Relaxed structures: Cs3NaTe4

A uniaxial stress strained Cs3NaTe4 along [001]. Positive strain is tensile. Indices refer to the conventional cell of the ordered crystal (Immm). The atoms and the rest of the lattice relaxed, so that the only stress is the imposed one.

Cs3NaTe4 (Immm), relaxed in HSE06 (VASP):
{"group": "Immm", "cell": {"a": 5.868, "b": 6.597, "c": 20.599}, "sites": [["Cs", "2a", 0, 0, 0], ["Cs", "4j", 0, 0.5, 0.2027], ["Na", "2c", 0, 0, 0.5], ["Te", "8l", 0, 0.2901, 0.3798]]}

Cs3NaTe4 (Immm), relaxed in PBEsol (GPAW):
{"group": "Immm", "cell": {"a": 5.73, "b": 6.439, "c": 20.39}, "sites": [["Cs", "2a", 0, 0, 0], ["Cs", "4j", 0, 0.5, 0.204], ["Na", "2c", 0, 0, 0.5], ["Te", "8l", 0, 0.2848, 0.3792]]}

Cs3NaTe4 (Immm), -1.6% uniaxial strain along [001], relaxed in HSE06 (VASP):
{"group": "Immm", "cell": {"a": 5.908, "b": 6.621, "c": 20.269}, "sites": [["Cs", "2a", 0, 0, 0], ["Cs", "4j", 0, 0.5, 0.2015], ["Na", "2c", 0, 0, 0.5], ["Te", "8l", 0, 0.291, 0.3793]]}

Cs3NaTe4 (Immm), -1.6% uniaxial strain along [001], relaxed in PBEsol (GPAW):
{"group": "Immm", "cell": {"a": 5.777, "b": 6.464, "c": 20.064}, "sites": [["Cs", "2a", 0, 0, 0], ["Cs", "4j", 0, 0.5, 0.2025], ["Na", "2c", 0, 0, 0.5], ["Te", "8l", 0, 0.2858, 0.3786]]}

Cs3NaTe4 (Immm), -1.6% uniaxial strain along [001], relaxed in r2SCAN (VASP):
{"group": "Immm", "cell": {"a": 5.899, "b": 6.64, "c": 20.283}, "sites": [["Cs", "2a", 0, 0, 0], ["Cs", "4j", 0, 0.5, 0.2018], ["Na", "2c", 0, 0, 0.5], ["Te", "8l", 0, 0.2902, 0.3798]]}

Cs3NaTe4 (Immm), -0.8% uniaxial strain along [001], relaxed in HSE06 (VASP):
{"group": "Immm", "cell": {"a": 5.887, "b": 6.608, "c": 20.434}, "sites": [["Cs", "2a", 0, 0, 0], ["Cs", "4j", 0, 0.5, 0.2022], ["Na", "2c", 0, 0, 0.5], ["Te", "8l", 0, 0.2906, 0.3796]]}

Cs3NaTe4 (Immm), -0.8% uniaxial strain along [001], relaxed in PBEsol (GPAW):
{"group": "Immm", "cell": {"a": 5.753, "b": 6.452, "c": 20.227}, "sites": [["Cs", "2a", 0, 0, 0], ["Cs", "4j", 0, 0.5, 0.2033], ["Na", "2c", 0, 0, 0.5], ["Te", "8l", 0, 0.2853, 0.3789]]}

Cs3NaTe4 (Immm), -0.8% uniaxial strain along [001], relaxed in r2SCAN (VASP):
{"group": "Immm", "cell": {"a": 5.875, "b": 6.629, "c": 20.448}, "sites": [["Cs", "2a", 0, 0, 0], ["Cs", "4j", 0, 0.5, 0.2025], ["Na", "2c", 0, 0, 0.5], ["Te", "8l", 0, 0.2898, 0.38]]}

Cs3NaTe4 (Immm), +0.8% uniaxial strain along [001], relaxed in HSE06 (VASP):
{"group": "Immm", "cell": {"a": 5.847, "b": 6.584, "c": 20.763}, "sites": [["Cs", "2a", 0, 0, 0], ["Cs", "4j", 0, 0.5, 0.2032], ["Na", "2c", 0, 0, 0.5], ["Te", "8l", 0, 0.2897, 0.38]]}

Cs3NaTe4 (Immm), +0.8% uniaxial strain along [001], relaxed in PBEsol (GPAW):
{"group": "Immm", "cell": {"a": 5.707, "b": 6.429, "c": 20.553}, "sites": [["Cs", "2a", 0, 0, 0], ["Cs", "4j", 0, 0.5, 0.2046], ["Na", "2c", 0, 0, 0.5], ["Te", "8l", 0, 0.2844, 0.3794]]}

Cs3NaTe4 (Immm), +0.8% uniaxial strain along [001], relaxed in r2SCAN (VASP):
{"group": "Immm", "cell": {"a": 5.831, "b": 6.607, "c": 20.778}, "sites": [["Cs", "2a", 0, 0, 0], ["Cs", "4j", 0, 0.5, 0.2038], ["Na", "2c", 0, 0, 0.5], ["Te", "8l", 0, 0.289, 0.3805]]}

Cs3NaTe4 (Immm), +1.6% uniaxial strain along [001], relaxed in HSE06 (VASP):
{"group": "Immm", "cell": {"a": 5.827, "b": 6.574, "c": 20.928}, "sites": [["Cs", "2a", 0, 0, 0], ["Cs", "4j", 0, 0.5, 0.2037], ["Na", "2c", 0, 0, 0.5], ["Te", "8l", 0, 0.2893, 0.3803]]}

Cs3NaTe4 (Immm), +1.6% uniaxial strain along [001], relaxed in PBEsol (GPAW):
{"group": "Immm", "cell": {"a": 5.685, "b": 6.418, "c": 20.716}, "sites": [["Cs", "2a", 0, 0, 0], ["Cs", "4j", 0, 0.5, 0.2051], ["Na", "2c", 0, 0, 0.5], ["Te", "8l", 0, 0.284, 0.3796]]}

Cs3NaTe4 (Immm), +1.6% uniaxial strain along [001], relaxed in r2SCAN (VASP):
{"group": "Immm", "cell": {"a": 5.81, "b": 6.597, "c": 20.943}, "sites": [["Cs", "2a", 0, 0, 0], ["Cs", "4j", 0, 0.5, 0.2043], ["Na", "2c", 0, 0, 0.5], ["Te", "8l", 0, 0.2886, 0.3807]]}

Cs3NaTe4 (Immm), +1.6% uniaxial strain along [001], other dimensions held, relaxed in HSE06 (VASP):
{"group": "Immm", "cell": {"a": 5.866, "b": 6.597, "c": 20.928}, "sites": [["Cs", "2a", 0, 0, 0], ["Cs", "4j", 0, 0.5, 0.2033], ["Na", "2c", 0, 0, 0.5], ["Te", "8l", 0, 0.2899, 0.3802]]}

Cs3NaTe4 (Immm), +1.6% uniaxial strain along [001], other dimensions held, relaxed in PBEsol (GPAW):
{"group": "Immm", "cell": {"a": 5.73, "b": 6.44, "c": 20.716}, "sites": [["Cs", "2a", 0, 0, 0], ["Cs", "4j", 0, 0.5, 0.2046], ["Na", "2c", 0, 0, 0.5], ["Te", "8l", 0, 0.2845, 0.3795]]}

Cs3NaTe4 (Immm), +1.6% uniaxial strain along [001], other dimensions held, relaxed in r2SCAN (VASP):
{"group": "Immm", "cell": {"a": 5.851, "b": 6.617, "c": 20.943}, "sites": [["Cs", "2a", 0, 0, 0], ["Cs", "4j", 0, 0.5, 0.2039], ["Na", "2c", 0, 0, 0.5], ["Te", "8l", 0, 0.2891, 0.3806]]}
